Relaxed structures: ZrZnAl2

In ZrZnAl2, every Al atom was replaced by Ga, In or Sn. Each began in the structure of ZrZnAl2, and the atoms and the lattice relaxed within its symmetry.

ZrZnAl2 (P4/mmm), relaxed in optB88-vdW (VASP):
{"group": "P4/mmm", "cell": {"a": 4.1, "c": 4.041}, "sites": [["Al", "2e", 0, 0.5, 0.5], ["Zn", "1c", 0.5, 0.5, 0], ["Zr", "1a", 0, 0, 0]]}

ZrZnAl2 (P4/mmm), relaxed in r2SCAN+SOC (our DFT code):
{"group": "P4/mmm", "cell": {"a": 4.077, "c": 4.02}, "sites": [["Al", "2e", 0, 0.5, 0.5], ["Zn", "1c", 0.5, 0.5, 0], ["Zr", "1a", 0, 0, 0]]}

ZrZnAl2 (P4/mmm), relaxed in OFR2 (VASP):
{"group": "P4/mmm", "cell": {"a": 4.057, "c": 4.0}, "sites": [["Al", "2e", 0, 0.5, 0.5], ["Zn", "1c", 0.5, 0.5, 0], ["Zr", "1a", 0, 0, 0]]}

ZrZnAl2 (P4/mmm), relaxed in HSE06 (our DFT code):
{"group": "P4/mmm", "cell": {"a": 4.086, "c": 4.031}, "sites": [["Al", "2e", 0, 0.5, 0.5], ["Zn", "1c", 0.5, 0.5, 0], ["Zr", "1a", 0, 0, 0]]}

ZrZnGa2 (P4/mmm), relaxed in optB88-vdW (VASP):
{"group": "P4/mmm", "cell": {"a": 4.107, "c": 4.01}, "sites": [["Ga", "2e", 0, 0.5, 0.5], ["Zn", "1c", 0.5, 0.5, 0], ["Zr", "1a", 0, 0, 0]]}

ZrZnGa2 (P4/mmm), relaxed in OFR2 (VASP):
{"group": "P4/mmm", "cell": {"a": 4.043, "c": 3.956}, "sites": [["Ga", "2e", 0, 0.5, 0.5], ["Zn", "1c", 0.5, 0.5, 0], ["Zr", "1a", 0, 0, 0]]}

ZrZnIn2 (P4/mmm), relaxed in PBEsol (our DFT code):
{"group": "P4/mmm", "cell": {"a": 4.283, "c": 4.249}, "sites": [["In", "2e", 0, 0.5, 0.5], ["Zn", "1c", 0.5, 0.5, 0], ["Zr", "1a", 0, 0, 0]]}

ZrZnIn2 (P4/mmm), relaxed in optB88-vdW (VASP):
{"group": "P4/mmm", "cell": {"a": 4.354, "c": 4.304}, "sites": [["In", "2e", 0, 0.5, 0.5], ["Zn", "1c", 0.5, 0.5, 0], ["Zr", "1a", 0, 0, 0]]}

ZrZnIn2 (P4/mmm), relaxed in r2SCAN+SOC (our DFT code):
{"group": "P4/mmm", "cell": {"a": 4.318, "c": 4.284}, "sites": [["In", "2e", 0, 0.5, 0.5], ["Zn", "1c", 0.5, 0.5, 0], ["Zr", "1a", 0, 0, 0]]}

ZrZnIn2 (P4/mmm), relaxed in OFR2 (VASP):
{"group": "P4/mmm", "cell": {"a": 4.289, "c": 4.255}, "sites": [["In", "2e", 0, 0.5, 0.5], ["Zn", "1c", 0.5, 0.5, 0], ["Zr", "1a", 0, 0, 0]]}

ZrZnIn2 (P4/mmm), relaxed in HSE06 (our DFT code):
{"group": "P4/mmm", "cell": {"a": 4.328, "c": 4.288}, "sites": [["In", "2e", 0, 0.5, 0.5], ["Zn", "1c", 0.5, 0.5, 0], ["Zr", "1a", 0, 0, 0]]}

ZrZnSn2 (P4/mmm), unstable to distortion according to a learned potential, relaxed in PBEsol (our DFT code):
{"group": "P4/mmm", "cell": {"a": 4.468, "c": 4.119}, "sites": [["Sn", "2e", 0, 0.5, 0.5], ["Zn", "1c", 0.5, 0.5, 0], ["Zr", "1a", 0, 0, 0]]}

ZrZnSn2 (P4/mmm), unstable to distortion according to a learned potential, relaxed in optB88-vdW (VASP):
{"group": "P4/mmm", "cell": {"a": 4.546, "c": 4.18}, "sites": [["Sn", "2e", 0, 0.5, 0.5], ["Zn", "1c", 0.5, 0.5, 0], ["Zr", "1a", 0, 0, 0]]}

ZrZnSn2 (P4/mmm), unstable to distortion according to a learned potential, relaxed in r2SCAN+SOC (our DFT code):
{"group": "P4/mmm", "cell": {"a": 4.5, "c": 4.164}, "sites": [["Sn", "2e", 0, 0.5, 0.5], ["Zn", "1c", 0.5, 0.5, 0], ["Zr", "1a", 0, 0, 0]]}

ZrZnSn2 (P4/mmm), unstable to distortion according to a learned potential, relaxed in OFR2 (VASP):
{"group": "P4/mmm", "cell": {"a": 4.476, "c": 4.13}, "sites": [["Sn", "2e", 0, 0.5, 0.5], ["Zn", "1c", 0.5, 0.5, 0], ["Zr", "1a", 0, 0, 0]]}

ZrZnSn2 (P4/mmm), unstable to distortion according to a learned potential, relaxed in HSE06 (our DFT code):
{"group": "P4/mmm", "cell": {"a": 4.526, "c": 4.123}, "sites": [["Sn", "2e", 0, 0.5, 0.5], ["Zn", "1c", 0.5, 0.5, 0], ["Zr", "1a", 0, 0, 0]]}

ZrZnSn2 (P4/mmm), held on the lattice of ZrZnAl2, relaxed in r2SCAN (our DFT code):
{"group": "P4/mmm", "cell": {"a": 4.077, "c": 4.02}, "sites": [["Sn", "2e", 0, 0.5, 0.5], ["Zn", "1c", 0.5, 0.5, 0], ["Zr", "1a", 0, 0, 0]]}

ZrZnSn2 (P4/mmm), held on the lattice of ZrZnAl2, relaxed in PBEsol (our DFT code):
{"group": "P4/mmm", "cell": {"a": 4.057, "c": 3.998}, "sites": [["Sn", "2e", 0, 0.5, 0.5], ["Zn", "1c", 0.5, 0.5, 0], ["Zr", "1a", 0, 0, 0]]}

ZrZnSn2 (P4/mmm), held on the lattice of ZrZnAl2, relaxed in optB88-vdW (VASP):
{"group": "P4/mmm", "cell": {"a": 4.1, "c": 4.041}, "sites": [["Sn", "2e", 0, 0.5, 0.5], ["Zn", "1c", 0.5, 0.5, 0], ["Zr", "1a", 0, 0, 0]]}

ZrZnSn2 (P4/mmm), held on the lattice of ZrZnAl2, relaxed in r2SCAN+SOC (our DFT code):
{"group": "P4/mmm", "cell": {"a": 4.077, "c": 4.02}, "sites": [["Sn", "2e", 0, 0.5, 0.5], ["Zn", "1c", 0.5, 0.5, 0], ["Zr", "1a", 0, 0, 0]]}

ZrZnSn2 (P4/mmm), held on the lattice of ZrZnAl2, relaxed in OFR2 (VASP):
{"group": "P4/mmm", "cell": {"a": 4.057, "c": 4.001}, "sites": [["Sn", "2e", 0, 0.5, 0.5], ["Zn", "1c", 0.5, 0.5, 0], ["Zr", "1a", 0, 0, 0]]}

ZrZnSn2 (P4/mmm), held on the lattice of ZrZnAl2, relaxed in HSE06 (our DFT code):
{"group": "P4/mmm", "cell": {"a": 4.087, "c": 4.03}, "sites": [["Sn", "2e", 0, 0.5, 0.5], ["Zn", "1c", 0.5, 0.5, 0], ["Zr", "1a", 0, 0, 0]]}
